Relaxed structures: NiAuSn8

Films of NiAuSn8 with (010) faces were cut to different thicknesses. Each has the bulk's composition, and bare surfaces. Indices refer to the conventional cell of the ordered crystal (C222). The in-plane lattice was held at the bulk's, and all atoms relaxed.

NiAuSn8 (C222), relaxed in LDA:
{"group": "C222", "cell": {"a": 6.336, "b": 11.338, "c": 6.366}, "sites": [["Au", "2c", 0, 0.5, 0.5], ["Ni", "2a", 0, 0, 0], ["Sn", "8l", 0.1543, 0.1277, 0.6818], ["Sn", "8l", 0.1789, 0.376, 0.1573]]}

The (010) surface of NiAuSn8 (C222), 5.7 Å film, relaxed in LDA:
10
Lattice="6.3652 0 0 0 6.3365 0 0 0 15.9068" pbc="T T F"
Sn 0.954 1.118 6.615
Sn 4.308 2.221 6.613
Sn 2.057 4.116 6.613
Sn 5.411 5.219 6.615
Au 3.183 0 7.953
Ni 0 3.168 7.953
Sn 5.411 1.118 9.292
Sn 2.057 2.221 9.293
Sn 4.308 4.116 9.293
Sn 0.954 5.219 9.292

The (010) surface of NiAuSn8 (C222), 11.4 Å film, relaxed in LDA:
20
Lattice="6.3652 0 0 0 6.3365 0 0 0 21.596" pbc="T T F"
Sn 0.973 1.184 6.604
Sn 4.363 2.198 6.586
Sn 2.002 4.138 6.586
Sn 5.392 5.153 6.604
Au 3.183 0 8.05
Ni 0 3.168 8.156
Sn 5.398 1.102 9.354
Sn 2.068 2.211 9.408
Sn 4.298 4.126 9.408
Sn 0.967 5.234 9.354
Sn 2.068 0.957 12.188
Sn 5.398 2.066 12.242
Sn 0.967 4.27 12.242
Sn 4.298 5.379 12.188
Ni 0 0 13.44
Au 3.183 3.168 13.546
Sn 4.363 0.97 15.01
Sn 0.973 1.985 14.992
Sn 5.392 4.352 14.992
Sn 2.002 5.366 15.01

The (010) surface of NiAuSn8 (C222), 17.1 Å film, relaxed in LDA:
30
Lattice="6.3652 0 0 0 6.3365 0 0 0 27.2852" pbc="T T F"
Sn 0.96 1.175 6.626
Sn 4.358 2.219 6.616
Sn 2.007 4.118 6.616
Sn 5.405 5.162 6.626
Au 3.183 0 8.039
Ni 0 3.168 8.177
Sn 5.388 1.097 9.38
Sn 2.066 2.212 9.413
Sn 4.299 4.125 9.413
Sn 0.977 5.24 9.38
Sn 2.042 0.974 12.187
Sn 4.323 5.363 12.187
Sn 5.382 2.031 12.267
Sn 0.984 4.305 12.267
Ni 0 0 13.643
Au 3.183 3.168 13.643
Sn 0.984 2.031 15.018
Sn 5.382 4.305 15.018
Sn 4.323 0.974 15.098
Sn 2.042 5.363 15.098
Sn 0.977 1.097 17.905
Sn 4.299 2.212 17.872
Sn 2.066 4.125 17.872
Sn 5.388 5.24 17.905
Ni 0 3.168 19.108
Au 3.183 0 19.247
Sn 5.405 1.175 20.659
Sn 2.007 2.219 20.669
Sn 4.358 4.118 20.669
Sn 0.96 5.162 20.659

The (010) surface of NiAuSn8 (C222), 22.8 Å film, relaxed in LDA:
40
Lattice="6.3652 0 0 0 6.3365 0 0 0 32.9743" pbc="T T F"
Sn 4.352 2.207 6.635
Sn 2.013 4.13 6.635
Sn 0.973 1.171 6.659
Sn 5.392 5.166 6.659
Au 3.183 0 8.086
Ni 0 3.168 8.187
Sn 5.389 1.096 9.405
Sn 2.062 2.217 9.44
Sn 4.303 4.12 9.44
Sn 0.976 5.241 9.405
Sn 2.033 0.973 12.208
Sn 4.332 5.364 12.208
Sn 5.375 2.03 12.277
Sn 0.99 4.306 12.277
Ni 0 0 13.671
Au 3.183 3.168 13.655
Sn 4.33 0.97 15.112
Sn 0.996 2.039 15.056
Sn 5.37 4.298 15.056
Sn 2.035 5.367 15.112
Sn 0.996 1.129 17.919
Sn 4.33 2.199 17.862
Sn 2.035 4.138 17.862
Sn 5.37 5.207 17.919
Au 3.183 0 19.319
Ni 0 3.168 19.303
Sn 5.375 1.138 20.697
Sn 0.99 5.198 20.697
Sn 2.033 2.196 20.766
Sn 4.332 4.141 20.766
Sn 2.062 0.952 23.534
Sn 4.303 5.385 23.534
Sn 5.389 2.073 23.569
Sn 0.976 4.264 23.569
Ni 0 0 24.787
Au 3.183 3.168 24.888
Sn 4.352 0.962 26.34
Sn 0.973 1.997 26.315
Sn 5.392 4.339 26.315
Sn 2.013 5.375 26.34
